Relaxed structures: La5Zn3

In La5Zn3, one Zn atom in 12 (site 1 of 2) was replaced by Al or Ga. All runs used one cell of 32 atoms, in which the atoms and the lattice relaxed.

La5Zn3 (P4/mmm), relaxed in r2SCAN:
{"group": "P4/mmm", "cell": {"a": 3.831, "c": 15.728}, "sites": [["La", "1a", 0, 0, 0], ["La", "2g", 0, 0, 0.2249], ["La", "2h", 0.5, 0.5, 0.3889], ["Zn", "1b", 0, 0, 0.5], ["Zn", "2h", 0.5, 0.5, 0.119]]}

Al substituting for Zn (site 1 of 2) in La5Zn3 (P4/mmm), 1 in 12, relaxed in r2SCAN:
{"group": "I4/mmm", "cell": {"a": 7.694, "c": 31.202}, "sites": [["Al", "2a", 0, 0, 0], ["La", "4d", 0, 0.5, 0.25], ["La", "4e", 0, 0, 0.1319], ["La", "4e", 0, 0, 0.2502], ["La", "4e", 0, 0, 0.3657], ["La", "8g", 0, 0.5, 0.1407], ["La", "16m", 0.2477, 0.2477, 0.4449], ["Zn", "2b", 0, 0, 0.5], ["Zn", "4c", 0, 0.5, 0], ["Zn", "16m", 0.248, 0.248, 0.1901]]}

Al substituting for Zn (site 1 of 2) in La5Zn3 (P4/mmm), 1 in 12, relaxed in PBEsol:
{"group": "I4/mmm", "cell": {"a": 7.547, "c": 30.459}, "sites": [["Al", "2a", 0, 0, 0], ["La", "4d", 0, 0.5, 0.25], ["La", "4e", 0, 0, 0.1319], ["La", "4e", 0, 0, 0.2501], ["La", "4e", 0, 0, 0.366], ["La", "8g", 0, 0.5, 0.1383], ["La", "16m", 0.2474, 0.2474, 0.444], ["Zn", "2b", 0, 0, 0.5], ["Zn", "4c", 0, 0.5, 0], ["Zn", "16m", 0.2487, 0.2487, 0.1895]]}

Ga substituting for Zn (site 1 of 2) in La5Zn3 (P4/mmm), 1 in 12, relaxed in r2SCAN:
{"group": "I4/mmm", "cell": {"a": 7.685, "c": 31.242}, "sites": [["Ga", "2a", 0, 0, 0], ["La", "4d", 0, 0.5, 0.25], ["La", "4e", 0, 0, 0.1336], ["La", "4e", 0, 0, 0.2501], ["La", "4e", 0, 0, 0.3655], ["La", "8g", 0, 0.5, 0.14], ["La", "16m", 0.2494, 0.2494, 0.4452], ["Zn", "2b", 0, 0, 0.5], ["Zn", "4c", 0, 0.5, 0], ["Zn", "16m", 0.2493, 0.2493, 0.1902]]}

Ga substituting for Zn (site 1 of 2) in La5Zn3 (P4/mmm), 1 in 12, relaxed in PBEsol:
{"group": "I4/mmm", "cell": {"a": 7.54, "c": 30.461}, "sites": [["Ga", "2a", 0, 0, 0], ["La", "4d", 0, 0.5, 0.25], ["La", "4e", 0, 0, 0.1339], ["La", "4e", 0, 0, 0.25], ["La", "4e", 0, 0, 0.3654], ["La", "8g", 0, 0.5, 0.1369], ["La", "16m", 0.2493, 0.2493, 0.4444], ["Zn", "2b", 0, 0, 0.5], ["Zn", "4c", 0, 0.5, 0], ["Zn", "16m", 0.2498, 0.2498, 0.1895]]}
